Computed properties of SnSi5Ge10 (Imm2)

SnSi5Ge10 was modelled from Sn3Ge5 (Amm2; itself made from Ge by substitution) by replacing 83.3% of the Sn by Si in an ordered pattern.

How was it computed?
The DFT code relaxed the cell in PBE, with the DFT code's soft PAW datasets, plane waves to 420 eV, Gaussian smearing of 0.1 eV. A copy was also relaxed with the machine-learned potential PET-OMat-S.

Computing times, on virtual CPUs of a shared Intel Xeon (Granite Rapids) server
Method | k-points | One run
PBE | 5×5×5 | 5.2 min on 1 CPU
PET-OMat-S | n/a | under 1 s on 1 CPU
One run is the wall time to compute the 16-atom cell from scratch, at fixed geometry with those k-points, plus any analysis of its bands, orbitals and charges, which differs between methods.

What does the calculation predict?
Property | Method and value
Formation energy (eV/atom) | PBE gives 0.046, PET-OMat-S gives 0.045
Volume per atom (Å³) | PBE gives 23.38, PET-OMat-S gives 23.37
Bulk modulus (GPa) | PET-OMat-S gives 62

It has no band gap in PBE.

What is known of its stability?
At 0 K, PET-OMat-S finds no imaginary vibration at the zone centre. In PBE it is unstable against its elements.

Where are the atoms?
data_SnSi5Ge10
_symmetry_space_group_name_H-M 'Imm2'
_symmetry_Int_Tables_number 44
_cell_length_a 8.084
_cell_length_b 8.09
_cell_length_c 11.438
_cell_angle_alpha 90
_cell_angle_beta 90
_cell_angle_gamma 90
loop_
_atom_site_label
_atom_site_fract_x
_atom_site_fract_y
_atom_site_fract_z
Ge1 0 0 0.9969
Ge2 0 0.5 0.4967
Ge3 0.2495 0 0.1251
Ge4 0.2498 0.2505 0.2531
Ge5 0.2621 0 0.6276
Si1 0 0.2595 0.3704
Si2 0 0.2528 0.8768
Sn1 0 0 0.4969
Si3 0.5 0 0.4973